Computed properties of Ra2SrSeS2 (C2/c)

This crystal was derived from Ba2SrS3 (Immm) by replacing Ba by Ra, then replacing 33.3% of the S by Se in an ordered pattern.

Method
PBEsol: plane-wave DFT (our DFT code), gave the structure
HSE06: hybrid DFT (VASP), at the PBEsol geometry
PET-MAD-S 1.6+D3(BJ): machine-learned potential, relaxed for itself

Computing times, on virtual CPUs of a shared AMD EPYC server
Method | k-points | One run
PBEsol (our DFT code) | 4×4×4 | 1.8 min on 1 CPU
r2SCAN (our DFT code) | 4×4×4 | 47 s on 2 CPUs
HSE06 (VASP) | 2×2×2 | not given
HSE12 (VASP) | 2×2×2 | not given
PET-MAD-S 1.6+D3(BJ) | n/a | under 1 s on 1 CPU
One run is the wall time to compute the 12-atom cell from scratch, at fixed geometry with those k-points, plus any analysis of its bands, orbitals and charges, which differs between methods.

Spin-orbit coupling is left out of the properties listed below, though the crystal holds Ra. The formation energy's elemental references include the S8 molecule.

Structure
{"space_group": "C2/c (No. 15)", "abc_angstrom": [7.89, 13.668, 7.887], "angles": [90, 110.26, 90], "sites": [["S", "4e", 0, 0.7485, 0.25], ["S", "4e", 0, 0.097, 0.25], ["Se", "4e", 0, 0.4052, 0.25], ["Sr", "4d", 0.25, 0.75, 0], ["Ra", "8f", 0.2422, 0.0853, 0.0017]]}

Properties
Property | PBEsol | HSE06 | PET-MAD-S 1.6+D3(BJ)
Band gap (eV) | 2.10 | 3.15 | n/a
Formation energy (eV/atom) | −1.993 | n/a | −2.335
Volume per atom (Å³) | 33.25 | n/a | 33.80
Mean static permittivity | 17.6 | n/a | n/a
Bulk modulus (GPa) | 43 | n/a | 47

In PBEsol the gap is nearly direct in this ordered cell; the valence edge is mainly Se p and S p; the conduction edge is mainly Ra d and Sr d.

Stability
At 0 K, PBEsol finds no imaginary vibration at the zone centre. Its PBEsol energy of mixing from Ra2SrS3 and Ra2SrSe3 in the Immm structure is +6 meV/atom.